Relaxed structures: MgCuAl2

Films of MgCuAl2 with (001) faces were cut to different thicknesses. Each has the bulk's composition, and bare surfaces. The in-plane lattice was held at the bulk's, and all atoms relaxed.

The (001) surface of MgCuAl2 (Cmcm), 3.5 Å film, relaxed in r2SCAN (VASP):
4
Lattice="5.0235 -0.007 0 -1.5828 3.6673 0 0 0 15.7505" pbc="T T F"
Al 3.003 1.296 6.58
Mg 0.546 0.236 7.875
Cu 1.585 2.859 7.875
Al 3.003 1.296 9.17

The (001) surface of MgCuAl2 (Cmcm), 7.0 Å film, relaxed in r2SCAN (VASP):
8
Lattice="5.0235 -0.007 0 -1.5828 3.6673 0 0 0 19.2749" pbc="T T F"
Al 2.895 1.249 6.632
Mg 0.481 0.208 7.814
Cu 1.51 2.827 7.804
Al 2.988 1.29 9.308
Al 0.453 2.371 9.967
Cu 1.931 0.833 11.471
Mg 2.959 3.453 11.461
Al 0.546 2.411 12.642

The (001) surface of MgCuAl2 (Cmcm), 10.6 Å film, relaxed in r2SCAN (VASP):
12
Lattice="5.0235 -0.007 0 -1.5828 3.6673 0 0 0 22.7993" pbc="T T F"
Al 3.066 1.323 6.568
Mg 0.562 0.243 7.722
Cu 1.558 2.848 7.758
Al 2.97 1.282 9.259
Al 0.429 2.36 9.969
Cu 1.854 0.8 11.4
Mg 2.878 3.418 11.4
Al 0.429 2.36 12.83
Al 2.97 1.282 13.541
Cu 1.558 2.848 15.041
Mg 0.562 0.243 15.077
Al 3.066 1.323 16.231

The (001) surface of MgCuAl2 (Cmcm), 14.1 Å film, relaxed in r2SCAN (VASP):
16
Lattice="5.0235 -0.007 0 -1.5828 3.6673 0 0 0 26.3237" pbc="T T F"
Al 3.185 1.375 6.525
Mg 0.659 0.284 7.669
Cu 1.654 2.889 7.73
Al 3.035 1.31 9.225
Al 0.5 2.391 9.938
Cu 1.899 0.82 11.36
Mg 2.92 3.435 11.389
Al 0.446 2.368 12.765
Al 2.995 1.293 13.558
Mg 0.521 0.225 14.935
Cu 1.542 2.841 14.964
Al 2.94 1.269 16.386
Al 0.406 2.35 17.098
Cu 1.787 0.771 18.594
Mg 2.782 3.376 18.654
Al 0.256 2.286 19.798
